Crystal record: ReMo2Mn (F-43m)

This crystal was derived from WMo2Cr (F-43m) by replacing Cr by Mn, then replacing W by Re.

Structure relaxed by r2SCAN in our DFT code. Relaxed separately: PBEsol (our DFT code), the machine-learned potential MACE-MPA-0 and MS2 (VASP).

Computing times, on virtual CPUs of a shared AMD EPYC server
Method | k-points | One run
r2SCAN (our DFT code) | 12×12×12 | 59 s on 1 CPU
r2SCAN (VASP) | 12×12×12 | not given
PBEsol (our DFT code) | 12×12×12 | 38 s on 1 CPU
r2SCAN+SOC (VASP) | 12×12×12 | not given
MS2 (VASP) | 12×12×12 | not given
MACE-MPA-0 | n/a | under 1 s on 1 CPU
One run is the wall time to compute the 4-atom cell from scratch, at fixed geometry with those k-points, plus any analysis of its bands, orbitals and charges, which differs between methods.

r2SCAN tends to overstate a metal's moments. The formation energy's elemental references include antiferromagnetic fcc Mn. The density of states is a broadened average over interpolated bands, and can be 20% or more from the value at the Fermi level itself. Bulk ReMo2Mn was computed with parallel spins. At its relaxed geometry under PBEsol, the lower of two antiparallel starts ends about 30 meV per magnetic atom lower, so the moment, gap and stability given are not the ground state's. That test may not hold for r2SCAN, which finds much larger moments.

The crystal is cubic (F-43m). Its primitive cell in POSCAR format:
ReMo2Mn
1.0
-2.187 2.187 3.0928
2.187 2.187 3.0928
0 4.3739 0
Mn Mo Re
1 2 1
Direct
0.25 0.25 0.25
0.5 0.5 0.5
0.75 0.75 0.75
0 0 0

Property | Method and value
Formation energy (eV/atom) | PBEsol gives 0.114, MACE-MPA-0 gives 0.075, MS2 gives 0.073
Spin moment per atom (μB) | PBEsol gives 0.50, MS2 gives 0.55
Volume per atom (Å³) | PBEsol gives 14.23, MACE-MPA-0 gives 14.65, MS2 gives 14.46
Bulk modulus (GPa) | PBEsol gives 267, MACE-MPA-0 gives 246
Density of states at E_F (states/eV per atom) | PBEsol gives 1.05, MS2 gives 0.64
Shear modulus (GPa) | PBEsol gives 93, MACE-MPA-0 gives 108
Debye temperature from elasticity (K) | PBEsol gives 374, MACE-MPA-0 gives 404

The hybrid HSE06 in our DFT code has no result, as its electronic state failed the program's own checks.

At 0 K, r2SCAN finds no imaginary vibration at the zone centre. In r2SCAN it is unstable against its elements.